TaW2Co (Fm-3m)

This crystal was built from TaW2Ag (Fm-3m; itself made from W by substitution) by replacing Ag by Cu, then replacing Cu by Co.

Method
The geometry is from PBEsol (VASP, 500 eV cutoff) under symmetry constraints. Single-point runs followed with the hybrid HSE06 (VASP). Values from the machine-learned potential PET-OMat-S and r2SCAN (GPAW) follow a separate relaxation.

Computing times, on virtual CPUs of a shared Intel Xeon server
Method | k-points | One run
PBEsol (VASP) | 10×10×10 | not given
r2SCAN (GPAW) | 10×10×10 | 2 min on 8 CPUs
HSE06 (VASP) | 8×8×8 | not given
RPA@PBEsol (VASP) | n/a | not given
PET-OMat-S | n/a | under 1 s on 1 CPU
PBEsol+DMFT (w2dynamics) | 16×16×16 | not given
One run is the wall time to compute the 4-atom cell from scratch, at fixed geometry with those k-points, plus any analysis of its bands, orbitals and charges, which differs between methods. HSE06 (VASP) takes its exact exchange from every second k-point along each axis. The RPA's time for a cell covers about twenty starts of its program, on the primitive cell and several k-meshes, which count as one run. DMFT's k-points and times are for primitive cells, which can have fewer atoms, and one run covers its bands and all the iterations of its loop.

The Fermi velocity is from interpolated bands, which at times puts it 10 to 20% too low. HSE06 tends to make a metal's bands too wide and its moments too large, so a GGA is often nearer to measurement. The density of states is a broadened average over interpolated bands, and can be 20% or more from the value at the Fermi level itself. Bulk TaW2Co was computed with parallel spins. At its relaxed geometry under PBEsol, the lower of two antiparallel starts ends about 15 meV per magnetic atom lower, so the moment, gap and stability given are not the ground state's.

Structure
The crystal is cubic (Fm-3m). Its primitive cell in extended XYZ format, in Å:
4
Lattice="0 3.0991 3.0991 3.0991 0 3.0991 3.0991 3.0991 0" pbc="T T T"
Co 0 0 0
Ta 3.099 3.099 3.099
W 4.649 4.649 4.649
W 1.55 1.55 1.55

Properties
Property | PBEsol | HSE06 | PET-OMat-S | r2SCAN
Formation energy (eV/atom) | 0.248 | n/a | 0.245 | 0.258
Spin moment per atom (μB) | 0.37 | 0.48 | n/a | 0.46
Volume per atom (Å³) | 14.88 | n/a | 15.37 | 15.31
Bulk modulus (GPa) | n/a | n/a | 222 | n/a
Density of states at E_F (states/eV per atom) | 0.93 | 0.37 | n/a | 0.54
Highest phonon at Γ (cm⁻¹) | 207 | n/a | 199 | n/a
Mean Fermi velocity (10⁵ m/s) | 2.8 | n/a | n/a | 2.8

It has no band gap in PBEsol, and the states at the Fermi level are mainly Co d and W d. It has none in HSE06 either. Dynamical mean-field theory (PBEsol+DMFT in w2dynamics; U = 7.3 eV and J = 0.88 eV on Co d) describes the paramagnet at 600 K. Such results depend on U and J. The paramagnet is a metal whose quasiparticles are damped, so its mass enhancement is rough. It has a mass enhancement of 1.5 and no large unscreened d moment.

Stability
At 0 K, PBEsol finds no imaginary vibration at the zone centre. In PBEsol it is unstable against its elements. The RPA's numerical error is about 5 meV per atom in a crystal with a clear gap and 15 in one without (40 in a magnetic metal), or at times three times that, so it doesn't resolve smaller differences. Its formation energies count from magnetic elements whose own energies can be 0.1 to 0.2 eV per atom off. In RPA@PBEsol (VASP), at the PBEsol geometry and so with some strain energy, this crystal's formation energy from the elements is 0.274 eV/atom.